Relaxed structures: Zr2TiMoSi4

In Zr2TiMoSi4, every Mo atom was replaced by Nb or W. Each began in the structure of Zr2TiMoSi4, and the atoms and the lattice relaxed within its symmetry.

Zr2TiMoSi4 (Pm), relaxed in PBEsol (GPAW):
{"group": "Pm", "cell": {"a": 5.111, "b": 3.717, "c": 6.629, "beta": 91.98}, "sites": [["Mo", "1a", 0.874, 0, 0.1758], ["Si", "1a", 0.1367, 0, 0.5491], ["Si", "1a", 0.3465, 0, 0.0369], ["Si", "1b", 0.6483, 0.5, 0.9665], ["Si", "1b", 0.8639, 0.5, 0.4481], ["Ti", "1b", 0.1315, 0.5, 0.8224], ["Zr", "1a", 0.6306, 0, 0.6782], ["Zr", "1b", 0.3685, 0.5, 0.323]]}

Zr2TiNbSi4 (Pm), relaxed in r2SCAN (VASP):
{"group": "Pm", "cell": {"a": 5.179, "b": 3.729, "c": 6.774, "beta": 91.33}, "sites": [["Nb", "1a", 0.8747, 0, 0.1759], ["Si", "1a", 0.1371, 0, 0.5505], ["Si", "1a", 0.3523, 0, 0.035], ["Si", "1b", 0.6416, 0.5, 0.9611], ["Si", "1b", 0.8665, 0.5, 0.4541], ["Ti", "1b", 0.1261, 0.5, 0.8248], ["Zr", "1a", 0.6295, 0, 0.6771], ["Zr", "1b", 0.3722, 0.5, 0.3216]]}

Zr2TiNbSi4 (Pm), relaxed in PBEsol (GPAW):
{"group": "Pm", "cell": {"a": 5.151, "b": 3.714, "c": 6.717, "beta": 91.31}, "sites": [["Nb", "1a", 0.8746, 0, 0.1759], ["Si", "1a", 0.1391, 0, 0.5513], ["Si", "1a", 0.3504, 0, 0.035], ["Si", "1b", 0.6435, 0.5, 0.9606], ["Si", "1b", 0.8647, 0.5, 0.4538], ["Ti", "1b", 0.1258, 0.5, 0.8247], ["Zr", "1a", 0.6304, 0, 0.6769], ["Zr", "1b", 0.3715, 0.5, 0.3219]]}

Zr2TiWSi4 (Pm), relaxed in PBEsol (GPAW):
{"group": "Pm", "cell": {"a": 5.097, "b": 3.731, "c": 6.602, "beta": 91.99}, "sites": [["Si", "1a", 0.1375, 0, 0.5495], ["Si", "1a", 0.3468, 0, 0.0366], ["Si", "1b", 0.6472, 0.5, 0.9654], ["Si", "1b", 0.8644, 0.5, 0.4489], ["Ti", "1b", 0.13, 0.5, 0.8242], ["W", "1a", 0.874, 0, 0.1751], ["Zr", "1a", 0.6319, 0, 0.6781], ["Zr", "1b", 0.3683, 0.5, 0.3222]]}
